Relaxed structures: Pt5PbP

Biaxial strain was applied to Pt5PbP in the (110) plane. Positive strain is tensile. The atoms and the rest of the lattice relaxed, so that the only stress is the imposed one.

Pt5PbP (P4/mmm), relaxed in SG4 (VASP):
{"group": "P4/mmm", "cell": {"a": 3.958, "c": 7.189}, "sites": [["P", "1b", 0, 0, 0.5], ["Pb", "1c", 0.5, 0.5, 0], ["Pt", "1a", 0, 0, 0], ["Pt", "4i", 0, 0.5, 0.3058]]}

Pt5PbP (P4/mmm), relaxed in HSE06 (our DFT code):
{"group": "P4/mmm", "cell": {"a": 3.964, "c": 7.24}, "sites": [["P", "1b", 0, 0, 0.5], ["Pb", "1c", 0.5, 0.5, 0], ["Pt", "1a", 0, 0, 0], ["Pt", "4i", 0, 0.5, 0.307]]}

Pt5PbP (P4/mmm), -2.4% biaxial strain in the (110) plane, relaxed in r2SCAN (our DFT code):
{"group": "Cmmm", "cell": {"a": 5.486, "b": 5.743, "c": 7.114}, "sites": [["P", "2d", 0, 0, 0.5], ["Pb", "2b", 0, 0.5, 0], ["Pt", "2a", 0, 0, 0], ["Pt", "8m", 0.25, 0.25, 0.3053]]}

Pt5PbP (P4/mmm), -2.4% biaxial strain in the (110) plane, relaxed in PBEsol (our DFT code):
{"group": "Cmmm", "cell": {"a": 5.466, "b": 5.725, "c": 7.04}, "sites": [["P", "2d", 0, 0, 0.5], ["Pb", "2b", 0, 0.5, 0], ["Pt", "2a", 0, 0, 0], ["Pt", "8m", 0.25, 0.25, 0.3041]]}

Pt5PbP (P4/mmm), -2.4% biaxial strain in the (110) plane, relaxed in SG4 (VASP):
{"group": "Cmmm", "cell": {"a": 5.463, "b": 5.722, "c": 7.016}, "sites": [["P", "2d", 0, 0, 0.5], ["Pb", "2b", 0, 0.5, 0], ["Pt", "2a", 0, 0, 0], ["Pt", "8m", 0.25, 0.25, 0.3037]]}

Pt5PbP (P4/mmm), -2.4% biaxial strain in the (110) plane, relaxed in r2SCAN+rVV10 (our DFT code):
{"group": "Cmmm", "cell": {"a": 5.467, "b": 5.726, "c": 7.07}, "sites": [["P", "2d", 0, 0, 0.5], ["Pb", "2b", 0, 0.5, 0], ["Pt", "2a", 0, 0, 0], ["Pt", "8m", 0.25, 0.25, 0.3045]]}

Pt5PbP (P4/mmm), -2.4% biaxial strain in the (110) plane, relaxed in HSE06 (our DFT code):
{"group": "Cmmm", "cell": {"a": 5.472, "b": 5.712, "c": 7.066}, "sites": [["P", "2d", 0, 0, 0.5], ["Pb", "2b", 0, 0.5, 0], ["Pt", "2a", 0, 0, 0], ["Pt", "8m", 0.25, 0.25, 0.3048]]}

Pt5PbP (P4/mmm), -1.2% biaxial strain in the (110) plane, relaxed in r2SCAN (our DFT code):
{"group": "Cmmm", "cell": {"a": 5.554, "b": 5.672, "c": 7.202}, "sites": [["P", "2d", 0, 0, 0.5], ["Pb", "2b", 0, 0.5, 0], ["Pt", "2a", 0, 0, 0], ["Pt", "8m", 0.25, 0.25, 0.3064]]}

Pt5PbP (P4/mmm), -1.2% biaxial strain in the (110) plane, relaxed in PBEsol (our DFT code):
{"group": "Cmmm", "cell": {"a": 5.534, "b": 5.652, "c": 7.127}, "sites": [["P", "2d", 0, 0, 0.5], ["Pb", "2b", 0, 0.5, 0], ["Pt", "2a", 0, 0, 0], ["Pt", "8m", 0.25, 0.25, 0.3052]]}

Pt5PbP (P4/mmm), -1.2% biaxial strain in the (110) plane, relaxed in SG4 (VASP):
{"group": "Cmmm", "cell": {"a": 5.53, "b": 5.649, "c": 7.102}, "sites": [["P", "2d", 0, 0, 0.5], ["Pb", "2b", 0, 0.5, 0], ["Pt", "2a", 0, 0, 0], ["Pt", "8m", 0.25, 0.25, 0.3047]]}

Pt5PbP (P4/mmm), -1.2% biaxial strain in the (110) plane, relaxed in r2SCAN+rVV10 (our DFT code):
{"group": "Cmmm", "cell": {"a": 5.535, "b": 5.653, "c": 7.157}, "sites": [["P", "2d", 0, 0, 0.5], ["Pb", "2b", 0, 0.5, 0], ["Pt", "2a", 0, 0, 0], ["Pt", "8m", 0.25, 0.25, 0.3055]]}

Pt5PbP (P4/mmm), -1.2% biaxial strain in the (110) plane, relaxed in HSE06 (our DFT code):
{"group": "Cmmm", "cell": {"a": 5.539, "b": 5.653, "c": 7.152}, "sites": [["P", "2d", 0, 0, 0.5], ["Pb", "2b", 0, 0.5, 0], ["Pt", "2a", 0, 0, 0], ["Pt", "8m", 0.25, 0.25, 0.3058]]}

Pt5PbP (P4/mmm), +1.2% biaxial strain in the (110) plane, relaxed in r2SCAN (our DFT code):
{"group": "Cmmm", "cell": {"a": 5.579, "b": 5.688, "c": 7.377}, "sites": [["P", "2d", 0, 0, 0.5], ["Pb", "2b", 0, 0.5, 0], ["Pt", "2a", 0, 0, 0], ["Pt", "8m", 0.25, 0.25, 0.3089]]}

Pt5PbP (P4/mmm), +1.2% biaxial strain in the (110) plane, relaxed in PBEsol (our DFT code):
{"group": "Cmmm", "cell": {"a": 5.558, "b": 5.668, "c": 7.3}, "sites": [["P", "2d", 0, 0, 0.5], ["Pb", "2b", 0, 0.5, 0], ["Pt", "2a", 0, 0, 0], ["Pt", "8m", 0.25, 0.25, 0.3074]]}

Pt5PbP (P4/mmm), +1.2% biaxial strain in the (110) plane, relaxed in SG4 (VASP):
{"group": "Cmmm", "cell": {"a": 5.554, "b": 5.664, "c": 7.274}, "sites": [["P", "2d", 0, 0, 0.5], ["Pb", "2b", 0, 0.5, 0], ["Pt", "2a", 0, 0, 0], ["Pt", "8m", 0.25, 0.25, 0.3069]]}

Pt5PbP (P4/mmm), +1.2% biaxial strain in the (110) plane, relaxed in r2SCAN+rVV10 (our DFT code):
{"group": "Cmmm", "cell": {"a": 5.559, "b": 5.669, "c": 7.33}, "sites": [["P", "2d", 0, 0, 0.5], ["Pb", "2b", 0, 0.5, 0], ["Pt", "2a", 0, 0, 0], ["Pt", "8m", 0.25, 0.25, 0.3078]]}

Pt5PbP (P4/mmm), +1.2% biaxial strain in the (110) plane, relaxed in HSE06 (our DFT code):
{"group": "Cmmm", "cell": {"a": 5.565, "b": 5.673, "c": 7.326}, "sites": [["P", "2d", 0, 0, 0.5], ["Pb", "2b", 0, 0.5, 0], ["Pt", "2a", 0, 0, 0], ["Pt", "8m", 0.25, 0.25, 0.3083]]}

Pt5PbP (P4/mmm), +2.4% biaxial strain in the (110) plane, relaxed in r2SCAN (our DFT code):
{"group": "Cmmm", "cell": {"a": 5.541, "b": 5.756, "c": 7.464}, "sites": [["P", "2d", 0, 0, 0.5], ["Pb", "2b", 0, 0.5, 0], ["Pt", "2a", 0, 0, 0], ["Pt", "8m", 0.25, 0.25, 0.3102]]}

Pt5PbP (P4/mmm), +2.4% biaxial strain in the (110) plane, relaxed in PBEsol (our DFT code):
{"group": "Cmmm", "cell": {"a": 5.52, "b": 5.735, "c": 7.387}, "sites": [["P", "2d", 0, 0, 0.5], ["Pb", "2b", 0, 0.5, 0], ["Pt", "2a", 0, 0, 0], ["Pt", "8m", 0.25, 0.25, 0.3087]]}

Pt5PbP (P4/mmm), +2.4% biaxial strain in the (110) plane, relaxed in SG4 (VASP):
{"group": "Cmmm", "cell": {"a": 5.516, "b": 5.731, "c": 7.361}, "sites": [["P", "2d", 0, 0, 0.5], ["Pb", "2b", 0, 0.5, 0], ["Pt", "2a", 0, 0, 0], ["Pt", "8m", 0.25, 0.25, 0.3082]]}

Pt5PbP (P4/mmm), +2.4% biaxial strain in the (110) plane, relaxed in r2SCAN+rVV10 (our DFT code):
{"group": "Cmmm", "cell": {"a": 5.522, "b": 5.736, "c": 7.417}, "sites": [["P", "2d", 0, 0, 0.5], ["Pb", "2b", 0, 0.5, 0], ["Pt", "2a", 0, 0, 0], ["Pt", "8m", 0.25, 0.25, 0.3092]]}

Pt5PbP (P4/mmm), +2.4% biaxial strain in the (110) plane, relaxed in HSE06 (our DFT code):
{"group": "Cmmm", "cell": {"a": 5.528, "b": 5.741, "c": 7.413}, "sites": [["P", "2d", 0, 0, 0.5], ["Pb", "2b", 0, 0.5, 0], ["Pt", "2a", 0, 0, 0], ["Pt", "8m", 0.25, 0.25, 0.3098]]}

Pt5PbP (P4/mmm), +2.4% biaxial strain in the (110) plane, other dimensions held, relaxed in r2SCAN (our DFT code):
{"group": "Cmmm", "cell": {"a": 5.621, "b": 5.756, "c": 7.464}, "sites": [["P", "2d", 0, 0, 0.5], ["Pb", "2b", 0, 0.5, 0], ["Pt", "2a", 0, 0, 0], ["Pt", "8m", 0.25, 0.25, 0.3104]]}

Pt5PbP (P4/mmm), +2.4% biaxial strain in the (110) plane, other dimensions held, relaxed in PBEsol (our DFT code):
{"group": "Cmmm", "cell": {"a": 5.601, "b": 5.735, "c": 7.387}, "sites": [["P", "2d", 0, 0, 0.5], ["Pb", "2b", 0, 0.5, 0], ["Pt", "2a", 0, 0, 0], ["Pt", "8m", 0.25, 0.25, 0.3089]]}

Pt5PbP (P4/mmm), +2.4% biaxial strain in the (110) plane, other dimensions held, relaxed in SG4 (VASP):
{"group": "Cmmm", "cell": {"a": 5.597, "b": 5.731, "c": 7.361}, "sites": [["P", "2d", 0, 0, 0.5], ["Pb", "2b", 0, 0.5, 0], ["Pt", "2a", 0, 0, 0], ["Pt", "8m", 0.25, 0.25, 0.3084]]}

Pt5PbP (P4/mmm), +2.4% biaxial strain in the (110) plane, other dimensions held, relaxed in r2SCAN+rVV10 (our DFT code):
{"group": "Cmmm", "cell": {"a": 5.602, "b": 5.736, "c": 7.417}, "sites": [["P", "2d", 0, 0, 0.5], ["Pb", "2b", 0, 0.5, 0], ["Pt", "2a", 0, 0, 0], ["Pt", "8m", 0.25, 0.25, 0.3093]]}

Pt5PbP (P4/mmm), +2.4% biaxial strain in the (110) plane, other dimensions held, relaxed in HSE06 (our DFT code):
{"group": "Cmmm", "cell": {"a": 5.606, "b": 5.741, "c": 7.413}, "sites": [["P", "2d", 0, 0, 0.5], ["Pb", "2b", 0, 0.5, 0], ["Pt", "2a", 0, 0, 0], ["Pt", "8m", 0.25, 0.25, 0.3099]]}
